Crystal record: LiNbSO (C2/m)

This crystal was built from LiNbO2 (P63/mmc) by replacing 50% of the O by S in an ordered pattern.

r2SCAN: meta-GGA DFT (VASP), gave the structure
HSE06: hybrid DFT (VASP), at the r2SCAN geometry
PBEsol: plane-wave DFT (VASP), relaxed for itself

Computing times, on virtual CPUs of a shared Intel Xeon server
Method | k-points | One run
r2SCAN (VASP) | 9×9×9 | 9.2 min on 16 CPUs
PBEsol (VASP) | 9×9×9 | 4.4 min on 16 CPUs
r2SCAN+rVV10 (VASP) | 9×9×9 | 11 min on 16 CPUs
HSE06 (VASP) | 5×5×5 | 4 h on 16 CPUs
One run is the wall time to compute the 16-atom cell from scratch, at fixed geometry with those k-points, plus any analysis of its bands, orbitals and charges, which differs between methods. Semilocal runs correct the energies, forces and stresses of HSE06 (VASP) for a coarse k-mesh, and a single run's time leaves them out.

A machine-learned potential finds that this structure, once disturbed, distorts and gains at least 47 meV per atom. The formation energy's elemental references include the S8 molecule. The HSE06 k-mesh is coarse, which can put its gap about 0.05 eV off.

Method | Band gap (eV) | Formation energy (eV/atom) | Volume per atom (Å³) | Harmonic-mean electron mass (m_e)
r2SCAN | 0.76 | −1.924 | 13.18 | 0.879
HSE06 | 1.21 | n/a | n/a | n/a
PBEsol | 0.56 | −1.813 | 12.92 | 0.802

In r2SCAN the gap is indirect; the valence edge is mainly Nb d and O p.

At 0 K, the machine-learned potential MACE-MPA-0+D3(BJ) finds it unstable, with imaginary vibration at the zone centre (down to 276i cm⁻¹).

The crystal is monoclinic (C2/m). Its primitive cell in extended XYZ format, in Å:
16
Lattice="-3.1237 0 0 0 5.3809 0.3482 1.5618 -3.4035 -12.7652" pbc="T T T"
Li 0 0 0
Li -1.562 2.69 0.174
Li -1.562 2.378 -5.465
Li 0 -0.401 -6.952
S -1.562 -0.621 -4.912
S 0 2.598 -7.505
S -1.562 0.15 -11.093
S 0 1.827 -1.324
O 0 2.071 -4.176
O -1.562 -0.094 -8.241
O 0 -2.623 -10.798
O -1.562 4.6 -1.619
Nb -1.562 -1.793 -9.533
Nb 0 0.94 -9.364
Nb 0 3.77 -2.884
Nb -1.562 1.038 -3.053